Computed properties of MgMn5Te6 (P3m1)

MgMn5Te6 was modelled from MgZn5Te6 (P3m1; itself made from ZnTe by substitution) by replacing Zn by Mn.

How was it computed?
VASP relaxed the cell in r2SCAN, with PBE PAW potentials (Mg, Mn_pv, Te), a 500 eV cutoff, Gaussian smearing of 0.02 eV. That geometry also served for the hybrid HSE06 (VASP).

Computing times, on virtual CPUs of a shared Intel Xeon server
Method | k-points | One run
r2SCAN (VASP) | 7×7×1 | not given
r2SCAN (GPAW) | 7×7×1 | 23 min on 8 CPUs
MVS (VASP) | 7×7×1 | not given
MN15 (VASP) | 4×4×1 | not given
HSE06 (VASP) | 4×4×1 | not given
One run is the wall time to compute the 12-atom cell from scratch, at fixed geometry with those k-points, plus any analysis of its bands, orbitals and charges, which differs between methods. Semilocal runs correct the energies, forces and stresses of HSE06 (VASP) for a coarse k-mesh, and a single run's time leaves them out.

Spin-orbit coupling is left out of the properties listed below, though the crystal holds Te. The formation energy's elemental references include antiferromagnetic fcc Mn. The HSE06 k-mesh is coarse, which can put its gap about 0.1 eV off. The spins were started parallel, and another order may lie lower.

Where are the atoms?
The crystal is trigonal (P3m1). Its primitive cell in POSCAR format:
MgMn5Te6
1.0
4.5248 0 0
-2.2624 3.9186 0
0 0 22.1043
Mg Mn Te
1 5 6
Direct
0 0 0.1666
0.6667 0.3333 0.9987
0.6667 0.3333 0.3344
0 0 0.5002
0.6667 0.3333 0.6664
0 0 0.8326
0.6667 0.3333 0.1233
0 0 0.2936
0.6667 0.3333 0.4594
0 0 0.6254
0.6667 0.3333 0.7916
0 0 0.9578

What does the calculation predict?
Band gap (eV): r2SCAN gives 0.92, HSE06 gives 1.98
Formation energy (eV/atom): r2SCAN gives −0.641
Spin moment per atom (μB): r2SCAN gives 2.08, HSE06 gives 2.08
Volume per atom (Å³): r2SCAN gives 32.66

In r2SCAN the valence edge is mainly Te p and Mn d; the conduction edge is mainly Mn d. PBEsol in the program GPAW disagrees on the formation energy, giving 0.018 eV/atom. The machine-learned potential SevenNet-0 disagrees on the formation energy, giving −0.236 eV/atom. mBJ in the program VASP has no result, as it failed a test of convergence.

What is known of its stability?
At 0 K, the machine-learned potential SevenNet-0 finds no imaginary vibration in a supercell of 48 atoms.